Relaxed structures: CdSnO3

In CdSnO3, every Sn atom was replaced by Si, Ti, Hf or Pb. Each began in the structure of CdSnO3, and the atoms and the lattice relaxed within its symmetry.

CdTiO3 (R32), relaxed in PBEsol (VASP):
{"group": "R32", "cell": {"a": 5.431, "c": 13.837}, "sites": [["Cd", "6c", 0, 0, 0.3869], ["O", "9d", 0, 0.2618, 0], ["O", "9e", 0, 0.6353, 0.5], ["Ti", "6c", 0, 0, 0.1038]]}

CdHfO3 (R32), relaxed in PBEsol (VASP):
{"group": "R32", "cell": {"a": 5.557, "c": 14.593}, "sites": [["Cd", "6c", 0, 0, 0.3874], ["Hf", "6c", 0, 0, 0.1045], ["O", "9d", 0, 0.2689, 0], ["O", "9e", 0, 0.6594, 0.5]]}

CdPbO3 (R32), held on the lattice of CdSnO3, relaxed in PBEsol (VASP):
{"group": "R32", "cell": {"a": 5.581, "c": 14.418}, "sites": [["Cd", "6c", 0, 0, 0.3854], ["O", "9d", 0, 0.2818, 0], ["O", "9e", 0, 0.6962, 0.5], ["Pb", "6c", 0, 0, 0.1075]]}
